Mg3Hg2Se5 (I-4m2)

The starting structure is a calculated one, made by putting other elements into a structure from the Materials Project or the Crystallography Open Database and relaxing it with the learned potential PET-OMat.

Method
HSE06: hybrid DFT (VASP), gave the structure
r2SCAN: meta-GGA DFT (VASP), relaxed for itself
MACE-MPA-0: machine-learned potential, relaxed for itself

Computing times, on virtual CPUs of a shared Intel Xeon server
Method | k-points | One run
HSE06 (VASP) | 4×4×4 | 5.9 min on 16 CPUs
r2SCAN (VASP) | 6×6×6 | 5.3 min on 1 CPU
LAK (VASP) | 6×6×6 | 11 min on 1 CPU
MS1 (VASP) | 6×6×6 | 3.8 min on 1 CPU
DD-r2SCANH (VASP) | 3×3×3 | 2.6 min on 4 CPUs
MACE-MPA-0 | n/a | under 1 s on 1 CPU
One run is the wall time to compute the 10-atom cell from scratch, at fixed geometry with those k-points, plus any analysis of its bands, orbitals and charges, which differs between methods. One run of DD-r2SCANH (VASP) leaves out the run for its permittivity. Semilocal runs correct the energies, forces and stresses of HSE06 (VASP) for a coarse k-mesh, and a single run's time leaves them out.

Spin-orbit coupling is left out of the properties listed below, though the crystal holds Hg. The HSE06 k-mesh is coarse, which can put its gap about 0.05 eV off.

Structure
data_Mg3Hg2Se5
_symmetry_space_group_name_H-M 'I-4m2'
_symmetry_Int_Tables_number 119
_cell_length_a 4.285
_cell_length_b 4.285
_cell_length_c 30.004
_cell_angle_alpha 90
_cell_angle_beta 90
_cell_angle_gamma 90
loop_
_atom_site_label
_atom_site_fract_x
_atom_site_fract_y
_atom_site_fract_z
Mg1 0 0 0
Mg2 0 0 0.4036
Se1 0 0.5 0.25
Se2 0 0.5 0.0482
Se3 0.5 0 0.144
Hg1 0 0 0.1971

Mg has 4 Se at 2.58 Å; Hg has 4 Se at 2.67 Å.

Properties
Property | Method and value
Band gap (eV) | HSE06 gives 1.44, r2SCAN gives 0.97
Formation energy (eV/atom) | HSE06 gives −0.967, r2SCAN gives −0.969, MACE-MPA-0 gives −0.830
Volume per atom (Å³) | HSE06 gives 27.55, r2SCAN gives 27.54, MACE-MPA-0 gives 28.70
Bulk modulus (GPa) | MACE-MPA-0 gives 41
Harmonic-mean electron mass (m_e) | r2SCAN gives 0.145
Harmonic-mean hole mass (m_e) | r2SCAN gives 0.40

In HSE06 the gap is direct; the valence edge is mainly Se p. PBEsol in the program VASP disagrees on the band gap, giving 0.56 eV.

Stability
At 0 K, MACE-MPA-0 finds no imaginary vibration in a supercell of 40 atoms.